ScTaAu (I4mm)

ScTaAu was derived from ScTaCu (I4mm; itself made from CuZr2 by substitution) by replacing Cu by Au.

Structure relaxed by PBEsol in the program VASP. Relaxed separately: the machine-learned potential MACE-MPA-0.

Computing times, on virtual CPUs of a shared server
Method | k-points | One run
PBEsol (VASP) | 12×12×12 | 2.2 min on 1 CPU
SCAN (VASP) | 12×12×12 | 6.7 min on 2 CPUs
MACE-MPA-0 | n/a | under 1 s on 1 CPU
One run is the wall time to compute the 3-atom cell from scratch, at fixed geometry with those k-points, plus any analysis of its bands, orbitals and charges, which differs between methods.

The density of states is a broadened average over interpolated bands, and can be 20% or more from the value at the Fermi level itself. The Fermi velocity is from interpolated bands, which at times puts it 10 to 20% too low.

Formation energy (eV/atom): PBEsol gives −0.236, MACE-MPA-0 gives −0.226
Volume per atom (Å³): PBEsol gives 18.51, MACE-MPA-0 gives 19.13
Bulk modulus (GPa): MACE-MPA-0 gives 123
Density of states at E_F (states/eV per atom): PBEsol gives 0.62
Highest phonon at Γ (cm⁻¹): MACE-MPA-0 gives 195
Mean Fermi velocity (10⁵ m/s): PBEsol gives 3.8

It has no band gap in PBEsol, and the states at the Fermi level are mainly Ta d and Sc d. Local-orbital LDA in the program SIESTA disagrees on the highest TO phonon at Γ, giving 248 cm⁻¹.

At 0 K, local-orbital LDA in the program SIESTA finds no imaginary vibration at the zone centre.

Tetragonal, I4mm (No. 107), with a = 3.042 Å, c = 11.998 Å
Sc 2a (0, 0, 0.6647)
Au 2a (0, 0, 0.9966)
Ta 2a (0, 0, 0.3387)